Crystal record: C12H4N2O2 (P-1)

C12H4N2O2 was modelled from C12H4N2S2 (P-1) by replacing S by O.

Method
The geometry is from r2SCAN+D3(BJ) (our DFT code, 500 eV cutoff) under symmetry constraints. Values from the hybrid HSE06+D3 (VASP) follow a separate relaxation.

Computing times, on virtual CPUs of a shared AMD EPYC server
Method | k-points | One run
r2SCAN+D3(BJ) (our DFT code) | 6×3×1 | 68 s on 1 CPU
r2SCAN+D3(BJ) (GPAW) | 6×3×1 | not given
HSE06+D3 (VASP) | 4×2×1 | not given
HISS (our DFT code) | 3×2×1 | 60 s on 1 CPU
One run is the wall time to compute the 40-atom cell from scratch, at fixed geometry with those k-points, plus any analysis of its bands, orbitals and charges, which differs between methods. Semilocal runs correct the energies, forces and stresses of HSE06+D3 (VASP) for a coarse k-mesh, and a single run's time leaves them out.

An atom moved by 0.9 Å as the cell relaxed, so its bonds may not be those that it was built with. The formation energy's elemental references include diamond-cubic C. HSE06+D3 (VASP): In tests on layered crystals, this functional mostly had a layer's own lattice within 1%, but put the layers 2 to 3% too far apart. The HSE06+D3 k-mesh is coarse, which can put its gap about 0.05 eV off.

Structure
data_C12H4N2O2
_symmetry_space_group_name_H-M 'P-1'
_symmetry_Int_Tables_number 2
_cell_length_a 3.679
_cell_length_b 7.356
_cell_length_c 16.326
_cell_angle_alpha 98.66
_cell_angle_beta 92.96
_cell_angle_gamma 95.65
loop_
_atom_site_label
_atom_site_fract_x
_atom_site_fract_y
_atom_site_fract_z
H1 0.5926 0.3203 0.5215
H2 0.1922 0.0064 0.5548
H3 0.6763 0.1112 0.0526
H4 0.3956 0.4437 0.0666
C1 0.6145 0.2662 0.4572
C2 0.7247 0.107 0.4168
C3 0.6997 0.1233 0.331
C4 0.5725 0.2924 0.3265
C5 0.5405 0.3166 0.2404
C6 0.6528 0.1639 0.1923
C7 0.6123 0.1954 0.1086
C8 0.478 0.3625 0.1124
C9 0.7608 0.0358 0.2473
C10 0.1017 0.1297 0.7736
C11 0.0019 0.2332 0.711
C12 0.0339 0.1991 0.8565
N1 0.0832 0.6865 0.3413
N2 0.0285 0.7448 0.0762
O1 0.5199 0.3812 0.4013
O2 0.4347 0.4387 0.194

Properties
Method | Band gap (eV) | Formation energy (eV/atom) | Volume per atom (Å³)
r2SCAN+D3(BJ) | 0.29 | 0.093 | 10.84
HSE06+D3 | 1.17 | n/a | 11.42

The r2SCAN+D3(BJ) gap is so narrow that the bands may be crossed or inverted. The machine-learned potential SevenNet-0+D3(BJ) has no result, as it relaxes the parent to another structure.

Stability
At 0 K, rVV10 in our DFT code finds almost no stiffness against one strain. In r2SCAN+D3(BJ) it is unstable against its elements.